Relaxed structures: CdS

In CdS, one S atom in 18 was replaced by Se, Br or Bi. All runs used one cell of 36 atoms, in which the atoms and the lattice relaxed.

Br substituting for S in CdS (P63mc), 1 in 18, relaxed in PBEsol:
{"group": "R3m", "cell": {"a": 12.448, "c": 20.34}, "sites": [["Br", "3a", 0, 0, 0.0121], ["Cd", "3a", 0, 0, 0.2215], ["Cd", "3a", 0, 0, 0.5567], ["Cd", "3a", 0, 0, 0.8713], ["Cd", "9b", 0.2095, 0.419, 0.7258], ["Cd", "9b", 0.2195, 0.1097, 0.3898], ["Cd", "9b", 0.2213, 0.4427, 0.3866], ["Cd", "18c", 0.0014, 0.3341, 0.2212], ["S", "3a", 0, 0, 0.3459], ["S", "3a", 0, 0, 0.6817], ["S", "9b", 0.2205, 0.441, 0.5121], ["S", "9b", 0.2211, 0.1106, 0.514], ["S", "9b", 0.2221, 0.4442, 0.8476], ["S", "18c", 0.003, 0.3358, 0.0126]]}
